Relaxed structures: PbSnTe2

A uniaxial stress strained PbSnTe2 along [1-100]. Positive strain is tensile. Indices refer to the conventional cell of the ordered crystal (R3m). The atoms and the rest of the lattice relaxed, so that the only stress is the imposed one.

PbSnTe2 (R3m), relaxed in optB88-vdW (VASP):
{"group": "R3m", "cell": {"a": 4.471, "c": 24.276}, "sites": [["Pb", "3a", 0, 0, 0.0009], ["Sn", "3a", 0, 0, 0.1715], ["Te", "3a", 0, 0, 0.5929], ["Te", "3a", 0, 0, 0.7686]]}

PbSnTe2 (R3m), relaxed in r2SCAN+rVV10 (our DFT code):
{"group": "R3m", "cell": {"a": 4.419, "c": 24.227}, "sites": [["Pb", "3a", 0, 0, 0.0008], ["Sn", "3a", 0, 0, 0.8287], ["Te", "3a", 0, 0, 0.2296], ["Te", "3a", 0, 0, 0.407]]}

PbSnTe2 (R3m), relaxed in HISS (our DFT code):
{"group": "R3m", "cell": {"a": 4.426, "c": 24.761}, "sites": [["Pb", "3a", 0, 0, 0.0034], ["Sn", "3a", 0, 0, 0.8303], ["Te", "3a", 0, 0, 0.2274], ["Te", "3a", 0, 0, 0.4051]]}

PbSnTe2 (R3m), relaxed in LDA (CP2K):
{"group": "R3m", "cell": {"a": 4.347, "c": 23.781}, "sites": [["Pb", "3a", 0, 0, 0.0005], ["Sn", "3a", 0, 0, 0.8285], ["Te", "3a", 0, 0, 0.2303], ["Te", "3a", 0, 0, 0.4068]]}

PbSnTe2 (R3m), -2.4% uniaxial strain along [1-100], relaxed in HSE06 (our DFT code):
{"group": "Cm", "cell": {"a": 7.516, "b": 4.488, "c": 8.572, "beta": 106.14}, "sites": [["Pb", "2a", 0.4986, 0.5, 0.9936], ["Sn", "2a", 0.1692, 0, 0.5111], ["Te", "2a", 0.0953, 0.5, 0.7825], ["Te", "2a", 0.2708, 0.5, 0.3145]]}

PbSnTe2 (R3m), -2.4% uniaxial strain along [1-100], relaxed in PBEsol (our DFT code):
{"group": "Cm", "cell": {"a": 7.438, "b": 4.435, "c": 8.266, "beta": 106.93}, "sites": [["Pb", "2a", 0.0049, 0, 0.0076], ["Sn", "2a", 0.1714, 0, 0.5184], ["Te", "2a", 0.0929, 0.5, 0.7737], ["Te", "2a", 0.2647, 0.5, 0.302]]}

PbSnTe2 (R3m), -2.4% uniaxial strain along [1-100], relaxed in r2SCAN (our DFT code):
{"group": "Cm", "cell": {"a": 7.527, "b": 4.495, "c": 8.641, "beta": 106.01}, "sites": [["Pb", "2a", 0.4982, 0.5, 0.9922], ["Sn", "2a", 0.169, 0, 0.5104], ["Te", "2a", 0.0955, 0.5, 0.7832], ["Te", "2a", 0.2712, 0.5, 0.3159]]}

PbSnTe2 (R3m), -2.4% uniaxial strain along [1-100], relaxed in optB88-vdW (VASP):
{"group": "Cm", "cell": {"a": 7.558, "b": 4.517, "c": 8.493, "beta": 106.51}, "sites": [["Pb", "2a", 0.0026, 0, 0.0029], ["Sn", "2a", 0.1702, 0, 0.5144], ["Te", "2a", 0.0943, 0.5, 0.7789], ["Te", "2a", 0.2668, 0.5, 0.3055]]}

PbSnTe2 (R3m), -2.4% uniaxial strain along [1-100], relaxed in r2SCAN+rVV10 (our DFT code):
{"group": "Cm", "cell": {"a": 7.471, "b": 4.463, "c": 8.474, "beta": 106.35}, "sites": [["Pb", "2a", 0.0009, 0, 0.9978], ["Sn", "2a", 0.1698, 0, 0.5136], ["Te", "2a", 0.0945, 0.5, 0.7794], ["Te", "2a", 0.2687, 0.5, 0.311]]}

PbSnTe2 (R3m), -2.4% uniaxial strain along [1-100], relaxed in HISS (our DFT code):
{"group": "Cm", "cell": {"a": 7.483, "b": 4.467, "c": 8.652, "beta": 105.9}, "sites": [["Pb", "2a", 0.4974, 0.5, 0.9899], ["Sn", "2a", 0.1684, 0, 0.5089], ["Te", "2a", 0.0963, 0.5, 0.7852], ["Te", "2a", 0.2719, 0.5, 0.3177]]}

PbSnTe2 (R3m), -2.4% uniaxial strain along [1-100], relaxed in LDA (CP2K):
{"group": "Cm", "cell": {"a": 7.348, "b": 4.382, "c": 8.318, "beta": 106.54}, "sites": [["Pb", "2a", 0.002, 0, 0.9994], ["Sn", "2a", 0.1701, 0, 0.5148], ["Te", "2a", 0.0947, 0.5, 0.7793], ["Te", "2a", 0.2671, 0.5, 0.3082]]}

PbSnTe2 (R3m), -1.2% uniaxial strain along [1-100], relaxed in HSE06 (our DFT code):
{"group": "Cm", "cell": {"a": 7.608, "b": 4.466, "c": 8.567, "beta": 106.78}, "sites": [["Pb", "2a", 0.4981, 0.5, 0.9936], ["Sn", "2a", 0.1698, 0, 0.5113], ["Te", "2a", 0.0947, 0.5, 0.7823], ["Te", "2a", 0.2713, 0.5, 0.3146]]}

PbSnTe2 (R3m), -1.2% uniaxial strain along [1-100], relaxed in PBEsol (our DFT code):
{"group": "Cm", "cell": {"a": 7.529, "b": 4.418, "c": 8.265, "beta": 107.39}, "sites": [["Pb", "2a", 0.0033, 0, 0.0068], ["Sn", "2a", 0.172, 0, 0.5181], ["Te", "2a", 0.0921, 0.5, 0.774], ["Te", "2a", 0.2665, 0.5, 0.3028]]}

PbSnTe2 (R3m), -1.2% uniaxial strain along [1-100], relaxed in r2SCAN (our DFT code):
{"group": "Cm", "cell": {"a": 7.619, "b": 4.473, "c": 8.637, "beta": 106.66}, "sites": [["Pb", "2a", 0.4977, 0.5, 0.9922], ["Sn", "2a", 0.1696, 0, 0.5106], ["Te", "2a", 0.0949, 0.5, 0.7829], ["Te", "2a", 0.2718, 0.5, 0.316]]}

PbSnTe2 (R3m), -1.2% uniaxial strain along [1-100], relaxed in optB88-vdW (VASP):
{"group": "Cm", "cell": {"a": 7.651, "b": 4.493, "c": 8.493, "beta": 107.1}, "sites": [["Pb", "2a", 0.0017, 0, 0.0028], ["Sn", "2a", 0.1709, 0, 0.5145], ["Te", "2a", 0.0935, 0.5, 0.7787], ["Te", "2a", 0.2678, 0.5, 0.3057]]}

PbSnTe2 (R3m), -1.2% uniaxial strain along [1-100], relaxed in r2SCAN+rVV10 (our DFT code):
{"group": "Cm", "cell": {"a": 7.562, "b": 4.44, "c": 8.471, "beta": 106.94}, "sites": [["Pb", "2a", 0.5, 0.5, 0.9977], ["Sn", "2a", 0.1705, 0, 0.5137], ["Te", "2a", 0.0938, 0.5, 0.7791], ["Te", "2a", 0.2697, 0.5, 0.3111]]}

PbSnTe2 (R3m), -1.2% uniaxial strain along [1-100], relaxed in HISS (our DFT code):
{"group": "Cm", "cell": {"a": 7.575, "b": 4.446, "c": 8.645, "beta": 106.56}, "sites": [["Pb", "2a", 0.4969, 0.5, 0.99], ["Sn", "2a", 0.169, 0, 0.5091], ["Te", "2a", 0.0956, 0.5, 0.7849], ["Te", "2a", 0.2724, 0.5, 0.3178]]}

PbSnTe2 (R3m), -1.2% uniaxial strain along [1-100], relaxed in LDA (CP2K):
{"group": "Cm", "cell": {"a": 7.438, "b": 4.365, "c": 8.316, "beta": 107.03}, "sites": [["Pb", "2a", 0.0005, 0, 0.9989], ["Sn", "2a", 0.1708, 0, 0.5147], ["Te", "2a", 0.0939, 0.5, 0.7794], ["Te", "2a", 0.2686, 0.5, 0.3087]]}

PbSnTe2 (R3m), +1.2% uniaxial strain along [1-100], relaxed in HSE06 (our DFT code):
{"group": "Cm", "cell": {"a": 7.793, "b": 4.427, "c": 8.567, "beta": 108.08}, "sites": [["Pb", "2a", 0.0023, 0, 0.0065], ["Sn", "2a", 0.3289, 0.5, 0.4887], ["Te", "2a", 0.2283, 0, 0.6852], ["Te", "2a", 0.4066, 0, 0.218]]}

PbSnTe2 (R3m), +1.2% uniaxial strain along [1-100], relaxed in PBEsol (our DFT code):
{"group": "Cm", "cell": {"a": 7.712, "b": 4.381, "c": 8.26, "beta": 108.45}, "sites": [["Pb", "2a", 0.4986, 0.5, 0.9938], ["Sn", "2a", 0.3268, 0.5, 0.4821], ["Te", "2a", 0.2314, 0, 0.6965], ["Te", "2a", 0.4093, 0, 0.2259]]}

PbSnTe2 (R3m), +1.2% uniaxial strain along [1-100], relaxed in r2SCAN (our DFT code):
{"group": "Cm", "cell": {"a": 7.804, "b": 4.433, "c": 8.635, "beta": 107.98}, "sites": [["Pb", "2a", 0.0028, 0, 0.0079], ["Sn", "2a", 0.3291, 0.5, 0.4893], ["Te", "2a", 0.2278, 0, 0.6838], ["Te", "2a", 0.4064, 0, 0.2173]]}

PbSnTe2 (R3m), +1.2% uniaxial strain along [1-100], relaxed in optB88-vdW (VASP):
{"group": "Cm", "cell": {"a": 7.837, "b": 4.45, "c": 8.495, "beta": 108.28}, "sites": [["Pb", "2a", 0.4997, 0.5, 0.9974], ["Sn", "2a", 0.3277, 0.5, 0.4853], ["Te", "2a", 0.2308, 0, 0.694], ["Te", "2a", 0.4079, 0, 0.2215]]}

PbSnTe2 (R3m), +1.2% uniaxial strain along [1-100], relaxed in r2SCAN+rVV10 (our DFT code):
{"group": "Cm", "cell": {"a": 7.746, "b": 4.399, "c": 8.471, "beta": 108.11}, "sites": [["Pb", "2a", 0.0014, 0, 0.0024], ["Sn", "2a", 0.328, 0.5, 0.4863], ["Te", "2a", 0.229, 0, 0.6886], ["Te", "2a", 0.4077, 0, 0.221]]}

PbSnTe2 (R3m), +1.2% uniaxial strain along [1-100], relaxed in HISS (our DFT code):
{"group": "Cm", "cell": {"a": 7.759, "b": 4.407, "c": 8.639, "beta": 107.86}, "sites": [["Pb", "2a", 0.0035, 0, 0.0101], ["Sn", "2a", 0.3295, 0.5, 0.4908], ["Te", "2a", 0.2273, 0, 0.682], ["Te", "2a", 0.4058, 0, 0.2154]]}

PbSnTe2 (R3m), +1.2% uniaxial strain along [1-100], relaxed in LDA (CP2K):
{"group": "Cm", "cell": {"a": 7.619, "b": 4.328, "c": 8.312, "beta": 108.13}, "sites": [["Pb", "2a", 0.001, 0, 0.0014], ["Sn", "2a", 0.3278, 0.5, 0.4853], ["Te", "2a", 0.2297, 0, 0.6909], ["Te", "2a", 0.4076, 0, 0.2207]]}

PbSnTe2 (R3m), +2.4% uniaxial strain along [1-100], relaxed in HSE06 (our DFT code):
{"group": "Cm", "cell": {"a": 7.886, "b": 4.408, "c": 8.572, "beta": 108.76}, "sites": [["Pb", "2a", 0.0021, 0, 0.0067], ["Sn", "2a", 0.3282, 0.5, 0.4887], ["Te", "2a", 0.2285, 0, 0.685], ["Te", "2a", 0.4073, 0, 0.218]]}

PbSnTe2 (R3m), +2.4% uniaxial strain along [1-100], relaxed in PBEsol (our DFT code):
{"group": "Cm", "cell": {"a": 7.804, "b": 4.362, "c": 8.26, "beta": 109.0}, "sites": [["Pb", "2a", 0.4991, 0.5, 0.9938], ["Sn", "2a", 0.3261, 0.5, 0.482], ["Te", "2a", 0.2308, 0, 0.6964], ["Te", "2a", 0.4101, 0, 0.226]]}

PbSnTe2 (R3m), +2.4% uniaxial strain along [1-100], relaxed in r2SCAN (our DFT code):
{"group": "Cm", "cell": {"a": 7.897, "b": 4.414, "c": 8.641, "beta": 108.66}, "sites": [["Pb", "2a", 0.0027, 0, 0.0081], ["Sn", "2a", 0.3283, 0.5, 0.4893], ["Te", "2a", 0.228, 0, 0.6836], ["Te", "2a", 0.4071, 0, 0.2173]]}

PbSnTe2 (R3m), +2.4% uniaxial strain along [1-100], relaxed in optB88-vdW (VASP):
{"group": "Cm", "cell": {"a": 7.93, "b": 4.43, "c": 8.498, "beta": 108.87}, "sites": [["Pb", "2a", 0.0002, 0, 0.9976], ["Sn", "2a", 0.327, 0.5, 0.4853], ["Te", "2a", 0.2303, 0, 0.6938], ["Te", "2a", 0.4086, 0, 0.2216]]}

PbSnTe2 (R3m), +2.4% uniaxial strain along [1-100], relaxed in r2SCAN+rVV10 (our DFT code):
{"group": "Cm", "cell": {"a": 7.838, "b": 4.381, "c": 8.47, "beta": 108.7}, "sites": [["Pb", "2a", 0.0018, 0, 0.0025], ["Sn", "2a", 0.3271, 0.5, 0.4862], ["Te", "2a", 0.2286, 0, 0.6885], ["Te", "2a", 0.4085, 0, 0.2211]]}

PbSnTe2 (R3m), +2.4% uniaxial strain along [1-100], relaxed in HISS (our DFT code):
{"group": "Cm", "cell": {"a": 7.851, "b": 4.389, "c": 8.64, "beta": 108.51}, "sites": [["Pb", "2a", 0.0036, 0, 0.0102], ["Sn", "2a", 0.3286, 0.5, 0.4908], ["Te", "2a", 0.2274, 0, 0.6819], ["Te", "2a", 0.4066, 0, 0.2155]]}

PbSnTe2 (R3m), +2.4% uniaxial strain along [1-100], relaxed in LDA (CP2K):
{"group": "Cm", "cell": {"a": 7.709, "b": 4.31, "c": 8.312, "beta": 108.71}, "sites": [["Pb", "2a", 0.0013, 0, 0.0015], ["Sn", "2a", 0.3271, 0.5, 0.4853], ["Te", "2a", 0.2294, 0, 0.6908], ["Te", "2a", 0.4083, 0, 0.2208]]}

PbSnTe2 (R3m), +2.4% uniaxial strain along [1-100], other dimensions held, relaxed in HSE06 (our DFT code):
{"group": "Cm", "cell": {"a": 7.885, "b": 4.446, "c": 8.585, "beta": 107.83}, "sites": [["Pb", "2a", 0.0055, 0, 0.0087], ["Sn", "2a", 0.3285, 0.5, 0.4897], ["Te", "2a", 0.2251, 0, 0.6831], ["Te", "2a", 0.407, 0, 0.2167]]}

PbSnTe2 (R3m), +2.4% uniaxial strain along [1-100], other dimensions held, relaxed in PBEsol (our DFT code):
{"group": "Cm", "cell": {"a": 7.804, "b": 4.4, "c": 8.281, "beta": 108.31}, "sites": [["Pb", "2a", 0.0009, 0, 0.9962], ["Sn", "2a", 0.3268, 0.5, 0.4833], ["Te", "2a", 0.229, 0, 0.6943], ["Te", "2a", 0.4094, 0, 0.2245]]}

PbSnTe2 (R3m), +2.4% uniaxial strain along [1-100], other dimensions held, relaxed in r2SCAN (our DFT code):
{"group": "Cm", "cell": {"a": 7.896, "b": 4.452, "c": 8.654, "beta": 107.71}, "sites": [["Pb", "2a", 0.0061, 0, 0.01], ["Sn", "2a", 0.3287, 0.5, 0.4904], ["Te", "2a", 0.2246, 0, 0.6818], ["Te", "2a", 0.4067, 0, 0.2161]]}

PbSnTe2 (R3m), +2.4% uniaxial strain along [1-100], other dimensions held, relaxed in optB88-vdW (VASP):
{"group": "Cm", "cell": {"a": 7.93, "b": 4.471, "c": 8.513, "beta": 108.09}, "sites": [["Pb", "2a", 0.0024, 0, 0.9999], ["Sn", "2a", 0.3278, 0.5, 0.4868], ["Te", "2a", 0.2281, 0, 0.6917], ["Te", "2a", 0.4078, 0, 0.2199]]}

PbSnTe2 (R3m), +2.4% uniaxial strain along [1-100], other dimensions held, relaxed in r2SCAN+rVV10 (our DFT code):
{"group": "Cm", "cell": {"a": 7.838, "b": 4.419, "c": 8.487, "beta": 107.93}, "sites": [["Pb", "2a", 0.0042, 0, 0.0045], ["Sn", "2a", 0.3278, 0.5, 0.4873], ["Te", "2a", 0.2262, 0, 0.6867], ["Te", "2a", 0.408, 0, 0.2198]]}

PbSnTe2 (R3m), +2.4% uniaxial strain along [1-100], other dimensions held, relaxed in HISS (our DFT code):
{"group": "Cm", "cell": {"a": 7.851, "b": 4.426, "c": 8.66, "beta": 107.59}, "sites": [["Pb", "2a", 0.0068, 0, 0.0121], ["Sn", "2a", 0.329, 0.5, 0.4918], ["Te", "2a", 0.224, 0, 0.6802], ["Te", "2a", 0.4063, 0, 0.2143]]}

PbSnTe2 (R3m), +2.4% uniaxial strain along [1-100], other dimensions held, relaxed in LDA (CP2K):
{"group": "Cm", "cell": {"a": 7.709, "b": 4.347, "c": 8.333, "beta": 107.96}, "sites": [["Pb", "2a", 0.0036, 0, 0.0034], ["Sn", "2a", 0.3275, 0.5, 0.4863], ["Te", "2a", 0.2271, 0, 0.6891], ["Te", "2a", 0.4078, 0, 0.2195]]}
